LiCuFeF6 (P42nm)

The starting structure is that of LiCoNiF6 (P42nm), with Ni replaced by Fe, and Co replaced by Cu.

Method
VASP relaxed the atoms and the lattice in PBE+U, with PBE PAW potentials (Li_sv, F, Fe_pv, Cu), a 520 eV cutoff, Gaussian smearing of 0.05 eV, U = 5.3 eV on Fe d and 5×5×3 k-points along the computed cell's own vectors. r2SCAN was run once at that geometry, with no U, from the same starting spins. The spins are collinear and spin–orbit coupling is left out, so no moment has an orbital part. An atom's moment is the part within a sphere round it, so the atoms' moments needn't add up to the cell's. In a test, such moments on V to Ni lay typically 0.2 to 0.4 μB from measured ordered moments. In a test, a search of spin orders like the one below ended with antiparallel spins for three in four known antiferromagnets, and with parallel ones for seven in eight ferromagnets.

Computing times, on virtual CPUs of a shared server
Method | k-points | Work | Runs | Total CPU time
PBE+U (VASP) | 5×5×3 | 1 cell of 18 atoms, relaxed | 16 | 3.1 h
r2SCAN (VASP) | 5×5×3 | 1 cell of 18 atoms, fixed geometry | 1 | 25 min
A total includes any relaxation, mostly from another method's geometry, and further runs for band edges, spin states, other properties or references, whose cells and meshes can differ.

A machine-learned potential finds that the relaxed structure, once disturbed, distorts and gains about 7 meV per atom or more. In a metal, r2SCAN tends to overstate moments. The PBE+U formation energy is against the pure elements, each relaxed by the same method but with no U on Fe. It includes the fitted corrections of Wang et al. (2021) that the Materials Project uses: −0.462 eV for each F and −2.256 eV for each Fe. In a test on known compounds, such values lay typically 0.05 eV per atom from measured enthalpies, and over 0.18 in one case of ten. It doesn't show whether the crystal is stable against other compounds.

Structure
The crystal is tetragonal (P42nm). Its 18-atom cell in POSCAR format:
LiCuFeF6
1.0
4.6596 0 0
0 4.6596 0
0 0 9.4549
Li F Fe Cu
2 12 2 2
Direct
0.5 0.5 0.1723
0 0 0.6723
0.1965 0.8035 0.1765
0.8035 0.1965 0.1765
0.3035 0.3035 0.6765
0.6965 0.6965 0.6765
0.7929 0.2071 0.8324
0.2071 0.7929 0.8324
0.7071 0.7071 0.3324
0.2929 0.2929 0.3324
0.2028 0.7972 0.4902
0.7972 0.2028 0.4902
0.2972 0.2972 0.9902
0.7028 0.7028 0.9902
0.5 0.5 0.8315
0 0 0.3315
0.5 0.5 0.498
0 0 0.998

Spin moments in μB, in the same order of atoms:
PBE+U: 0.00 0.00 0.06 0.06 0.06 0.06 0.06 0.06 0.06 0.06 0.00 0.00 0.00 0.00 4.41 4.41 −0.71 −0.71
r2SCAN: 0.00 0.00 0.09 0.09 0.09 0.09 0.08 0.08 0.08 0.08 0.02 0.02 0.02 0.02 4.27 4.27 −0.77 −0.77

Results
Net spin moment of the 18-atom cell: PBE+U gives 8.00 μB, r2SCAN gives 8.00 μB
Formation energy: PBE+U gives −2.492 eV/atom
Volume: PBE+U gives 11.40 Å³ per atom

In PBE+U the state given has antiparallel spins that don't cancel, and no gap or one of under 0.1 eV. Its spins started with sizes of 5 μB on Fe and 1 μB on Cu. The crystal was first relaxed from a start with parallel spins, and two other patterns of signs were then tried at that geometry. The lower lay 16 meV per atom of Cu or Fe below the first state, so it was relaxed in its turn and is the one given. The first had parallel spins, with a net moment of 12.00 μB for this cell. An order that wasn't tried may lie lower. The relaxation kept the symmetry of the atoms and their starting spins. Any distortions of under 0.02 Å were then averaged out.